Relaxed structures: TiN

Films of TiN with (001) faces were cut to different thicknesses. Each has the bulk's composition, and bare surfaces. The in-plane lattice was held at the bulk's, and all atoms relaxed.

The (001) surface of TiN (Fm-3m), 14.9 Å film, relaxed in PBE (GPAW):
14
Lattice="3.006 0 0 0 3.006 0 0 0 25.7428" pbc="T T F"
N 0 0 6.432
Ti 1.503 1.503 6.604
Ti 0 0 8.629
N 1.503 1.503 8.607
N 0 0 10.749
Ti 1.503 1.503 10.739
Ti 0 0 12.871
N 1.503 1.503 12.871
N 0 0 14.994
Ti 1.503 1.503 15.004
Ti 0 0 17.113
N 1.503 1.503 17.136
Ti 1.503 1.503 19.138
N 0 0 19.311

The (001) surface of TiN (Fm-3m), 19.1 Å film, relaxed in PBE (GPAW):
18
Lattice="3.006 0 0 0 3.006 0 0 0 29.9904" pbc="T T F"
N 0 0 6.436
Ti 1.503 1.503 6.617
Ti 0 0 8.64
N 1.503 1.503 8.605
Ti 1.503 1.503 10.715
N 0 0 10.766
Ti 0 0 12.9
N 1.503 1.503 12.854
N 0 0 14.995
Ti 1.503 1.503 14.995
Ti 0 0 17.09
N 1.503 1.503 17.136
N 0 0 19.225
Ti 1.503 1.503 19.275
Ti 0 0 21.35
N 1.503 1.503 21.386
Ti 1.503 1.503 23.374
N 0 0 23.554
